Crystal record: V2CrCo6Ni3 (R-3m)

The starting structure is that of VCo2Ni (R-3m), with the V on one of its sites replaced by Cr.

Method
VASP relaxed the atoms and the lattice in PBE, with PBE PAW potentials (V_pv, Cr_pv, Co, Ni_pv), a 520 eV cutoff, Gaussian smearing of 0.1 eV and 6×6×6 k-points along the computed cell's own vectors. The spins are collinear and spin–orbit coupling is left out, so no moment has an orbital part. An atom's moment is the part within a sphere round it, so the atoms' moments needn't add up to the cell's. In a test, such moments on V to Ni lay typically 0.2 to 0.4 μB from measured ordered moments. In a test, a search of spin orders like the one below ended with antiparallel spins for three in four known antiferromagnets, and with parallel ones for seven in eight ferromagnets.

Computing times, on virtual CPUs of a shared Intel Xeon server
Method | k-points | Work | Runs | Total CPU time
PBE (VASP) | 6×6×6 | 1 cell of 12 atoms, relaxed | 6 | 35 h
A total includes any relaxation, mostly from another method's geometry, and further runs for band edges, spin states, other properties or references, whose cells and meshes can differ.

The PBE formation energy is against the pure elements, each relaxed by the same method, and has no fitted corrections. In a test on known compounds, such values lay typically 0.05 eV per atom from measured enthalpies, and over 0.18 in one case of ten. It doesn't show whether the crystal is stable against other compounds.

Structure
The crystal is trigonal (R-3m). Its 12-atom cell in fractional coordinates:
a, b, c = 5.008, 5.008, 6.698 Å; α, β, γ = 111.95°, 111.95°, 60°
V 0.7847 0.7847 0.354
V 0.2153 0.2153 0.646
Cr 0 0 0
Co 0.2284 0.7198 0.6681
Co 0.7198 0.7198 0.6681
Co 0.7198 0.2284 0.6681
Co 0.7716 0.2802 0.3319
Co 0.2802 0.2802 0.3319
Co 0.2802 0.7716 0.3319
Ni 0.5 0.5 0
Ni 0.5 0 0
Ni 0 0.5 0

Spin moments in μB, in the same order of atoms:
PBE: −0.45 −0.45 −1.52 0.66 0.66 0.66 0.66 0.66 0.66 0.14 0.14 0.14

Results
Property | Method and value
Net spin moment of the 12-atom cell | PBE gives 1.77 μB
Formation energy | PBE gives −0.135 eV/atom
Volume | PBE gives 10.93 Å³ per atom

In PBE the state given has antiparallel spins that don't cancel, and no gap or one of under 0.1 eV. Its spins started with sizes of 2.5 μB on V, 3 μB on Cr, 2.5 μB on Co and 1.5 μB on Ni. The crystal was first relaxed from a start with parallel spins, and two other patterns of signs were then tried at that geometry. The first state is the one given. The nearest other had antiparallel spins that cancel, and lay 15 meV per atom of Co, Cr or V above it. An order that wasn't tried may lie lower. The relaxation kept the symmetry of the atoms and their starting spins. Any distortions of under 0.02 Å were then averaged out.